Relaxed structures: Hf3VN4

In Hf3VN4, a fraction x of the V atoms was replaced by Nb. Every composition used one cell of 16 atoms with 2 of these sites, and the atoms and the lattice relaxed.

Hf3VN4 (C2/m), relaxed in PBEsol (VASP):
{"group": "C2/m", "cell": {"a": 5.424, "b": 3.131, "c": 10.184, "beta": 100.22}, "sites": [["Hf", "2d", 0, 0.5, 0.5], ["Hf", "4i", 0.2455, 0.5, 0.2364], ["N", "4i", 0.1225, 0, 0.3674], ["N", "4i", 0.1287, 0.5, 0.8868], ["V", "2a", 0, 0, 0]]}

Hf3VN4 (C2/m), relaxed in r2SCAN (VASP):
{"group": "C2/m", "cell": {"a": 5.462, "b": 3.156, "c": 10.231, "beta": 100.23}, "sites": [["Hf", "2d", 0, 0.5, 0.5], ["Hf", "4i", 0.2453, 0.5, 0.236], ["N", "4i", 0.1225, 0, 0.3676], ["N", "4i", 0.1277, 0.5, 0.8836], ["V", "2a", 0, 0, 0]]}

Hf6NbVN8 (P2/m), spin-polarized, relaxed in r2SCAN (VASP) (doubtful):
{"group": "P2/m", "cell": {"a": 5.501, "b": 3.185, "c": 10.413, "beta": 100.19}, "sites": [["Hf", "1f", 0, 0.5, 0.5], ["Hf", "1g", 0.5, 0, 0.5], ["Hf", "2m", 0.2538, 0, 0.7565], ["Hf", "2n", 0.2475, 0.5, 0.2439], ["N", "2m", 0.1233, 0, 0.3703], ["N", "2m", 0.3821, 0, 0.1232], ["N", "2n", 0.134, 0.5, 0.8745], ["N", "2n", 0.3772, 0.5, 0.6293], ["Nb", "1a", 0, 0, 0], ["V", "1e", 0.5, 0.5, 0]]}

Hf3NbN4 (C2/m), relaxed in PBEsol (VASP):
{"group": "C2/m", "cell": {"a": 5.473, "b": 3.159, "c": 10.444, "beta": 100.09}, "sites": [["Hf", "2d", 0, 0.5, 0.5], ["Hf", "4i", 0.2483, 0.5, 0.2455], ["N", "4i", 0.124, 0, 0.3723], ["N", "4i", 0.1252, 0.5, 0.8751], ["Nb", "2a", 0, 0, 0]]}

Hf3NbN4 (C2/m), relaxed in r2SCAN (VASP):
{"group": "C2/m", "cell": {"a": 5.512, "b": 3.182, "c": 10.542, "beta": 100.05}, "sites": [["Hf", "2d", 0, 0.5, 0.5], ["Hf", "4i", 0.2488, 0.5, 0.2462], ["N", "4i", 0.1233, 0.5, 0.8695], ["N", "4i", 0.1242, 0, 0.3725], ["Nb", "2a", 0, 0, 0]]}
